Relaxed structures: PtSb2

In PtSb2, one Pt atom in 8 was replaced by Co, Cu or Au. All runs used one cell of 24 atoms, in which the atoms and the lattice relaxed.

Co substituting for Pt in PtSb2 (Pa-3), 1 in 8, relaxed in r2SCAN (VASP):
{"group": "R-3", "cell": {"a": 9.141, "c": 22.443}, "sites": [["Co", "3b", 0, 0, 0.5], ["Pt", "3a", 0, 0, 0], ["Pt", "9d", 0, 0.5, 0.5], ["Pt", "9e", 0, 0.5, 0], ["Sb", "6c", 0, 0, 0.1877], ["Sb", "6c", 0, 0, 0.3125], ["Sb", "18f", 0.0013, 0.2508, 0.0628], ["Sb", "18f", 0.0014, 0.7603, 0.44]]}

Co substituting for Pt in PtSb2 (Pa-3), 1 in 8, relaxed in PBEsol (VASP):
{"group": "R-3", "cell": {"a": 9.078, "c": 22.284}, "sites": [["Co", "3b", 0, 0, 0.5], ["Pt", "3a", 0, 0, 0], ["Pt", "9d", 0, 0.5, 0.5], ["Pt", "9e", 0, 0.5, 0], ["Sb", "6c", 0, 0, 0.1872], ["Sb", "6c", 0, 0, 0.3129], ["Sb", "18f", 0.0002, 0.2502, 0.0627], ["Sb", "18f", 0.0029, 0.7617, 0.4403]]}

Cu substituting for Pt in PtSb2 (Pa-3), 1 in 8, relaxed in r2SCAN (VASP):
{"group": "R-3", "cell": {"a": 9.184, "c": 22.565}, "sites": [["Cu", "3b", 0, 0, 0.5], ["Pt", "3a", 0, 0, 0], ["Pt", "9d", 0, 0.5, 0.5], ["Pt", "9e", 0, 0.5, 0], ["Sb", "6c", 0, 0, 0.1877], ["Sb", "6c", 0, 0, 0.3122], ["Sb", "18f", 0.0007, 0.2506, 0.0627], ["Sb", "18f", 0.002, 0.7518, 0.4382]]}

Cu substituting for Pt in PtSb2 (Pa-3), 1 in 8, relaxed in PBEsol (VASP):
{"group": "R-3", "cell": {"a": 9.118, "c": 22.409}, "sites": [["Cu", "3b", 0, 0, 0.5], ["Pt", "3a", 0, 0, 0], ["Pt", "9d", 0, 0.5, 0.5], ["Pt", "9e", 0, 0.5, 0], ["Sb", "6c", 0, 0, 0.1873], ["Sb", "6c", 0, 0, 0.3127], ["Sb", "18f", 0.0006, 0.75, 0.9375], ["Sb", "18f", 0.0037, 0.7535, 0.4386]]}

Au substituting for Pt in PtSb2 (Pa-3), 1 in 8, relaxed in r2SCAN (VASP):
{"group": "R-3", "cell": {"a": 9.233, "c": 22.629}, "sites": [["Au", "3b", 0, 0, 0.5], ["Pt", "3a", 0, 0, 0], ["Pt", "9d", 0, 0.5, 0.5], ["Pt", "9e", 0, 0.5, 0], ["Sb", "6c", 0, 0, 0.1876], ["Sb", "6c", 0, 0, 0.3124], ["Sb", "18f", 0.0001, 0.7444, 0.4362], ["Sb", "18f", 0.0004, 0.75, 0.9376]]}

Au substituting for Pt in PtSb2 (Pa-3), 1 in 8, relaxed in PBEsol (VASP):
{"group": "R-3", "cell": {"a": 9.169, "c": 22.48}, "sites": [["Au", "3b", 0, 0, 0.5], ["Pt", "3a", 0, 0, 0], ["Pt", "9d", 0, 0.5, 0.5], ["Pt", "9e", 0, 0.5, 0], ["Sb", "6c", 0, 0, 0.1871], ["Sb", "6c", 0, 0, 0.3128], ["Sb", "18f", 0.0012, 0.7452, 0.4364], ["Sb", "18f", 0.0019, 0.7508, 0.9378]]}
